Computed properties of MgP2O6 (C2/m)

This crystal was modelled from MgV2O6 (C2/m) by replacing V by P.

How was it computed?
LDA: plane-wave DFT (VASP), gave the structure
PET-MAD-S 1.6: machine-learned potential, relaxed for itself
r2SCAN: meta-GGA DFT (our DFT code), relaxed for itself

Computing times, on virtual CPUs of a shared Intel Xeon (Granite Rapids) server
Method | k-points | One run
LDA (VASP) | 8×8×4 | not given
r2SCAN (our DFT code) | 8×8×4 | 37 s on 1 CPU
PET-MAD-S 1.6 | n/a | under 1 s on 1 CPU
One run is the wall time to compute the 9-atom cell from scratch, at fixed geometry with those k-points, plus any analysis of its bands, orbitals and charges, which differs between methods.

The cell's proportions changed by 31% as it relaxed. A machine-learned potential finds that this structure, once disturbed, distorts and gains at least 145 meV per atom. The formation energy's elemental references include orthorhombic P. In LDA, the valence edge lies off the points of symmetry and was only roughly located, which at times puts the hole mass 10% or more off.

Where are the atoms?
The crystal is monoclinic (C2/m). Its primitive cell in fractional coordinates:
a, b, c = 5.066, 5.066, 5.962 Å; α, β, γ = 100.74°, 100.74°, 40.2°
O 0.2493 0.2493 0.9012
O 0.7507 0.7507 0.0988
O 0.0991 0.0991 0.2423
O 0.621 0.621 0.6441
O 0.9009 0.9009 0.7577
O 0.379 0.379 0.3559
Mg 0 0 0.5
P 0.7584 0.7584 0.8213
P 0.2416 0.2416 0.1787

What is known of its stability?
At 0 K, LDA finds it unstable, with imaginary vibration at the zone centre (down to 100i cm⁻¹).

What does the calculation predict?
Property | Method and value
Band gap (eV) | LDA gives 5.10, r2SCAN gives 5.88
Formation energy (eV/atom) | LDA gives −2.562, r2SCAN gives −2.344
Volume per atom (Å³) | LDA gives 10.76, PET-MAD-S 1.6 gives 11.25, r2SCAN gives 11.23
Bulk modulus (GPa) | LDA gives 59
Harmonic-mean electron mass (m_e) | LDA gives 0.479, r2SCAN gives 0.467
Harmonic-mean hole mass (m_e) | LDA gives 1.93

In LDA the gap is indirect; the valence edge is mainly O p; the conduction edge is mainly O s and P s.